Relaxed structures: PbSrTi2O6

In PbSrTi2O6, every Ti atom was replaced by Zr, Nb or Sn. Each began in the structure of PbSrTi2O6, and the atoms and the lattice relaxed within its symmetry.

PbSrZr2O6 (P4/mmm), held on the lattice of PbSrTi2O6, relaxed in r2SCAN (VASP):
{"group": "P4/mmm", "cell": {"a": 3.926, "c": 7.858}, "sites": [["O", "1c", 0.5, 0.5, 0], ["O", "1d", 0.5, 0.5, 0.5], ["O", "4i", 0, 0.5, 0.2411], ["Pb", "1b", 0, 0, 0.5], ["Sr", "1a", 0, 0, 0], ["Zr", "2h", 0.5, 0.5, 0.2493]]}

PbSrZr2O6 (P4/mmm), held on the lattice of PbSrTi2O6, relaxed in PBE (VASP):
{"group": "P4/mmm", "cell": {"a": 3.954, "c": 7.914}, "sites": [["O", "1c", 0.5, 0.5, 0], ["O", "1d", 0.5, 0.5, 0.5], ["O", "4i", 0, 0.5, 0.2406], ["Pb", "1b", 0, 0, 0.5], ["Sr", "1a", 0, 0, 0], ["Zr", "2h", 0.5, 0.5, 0.2493]]}
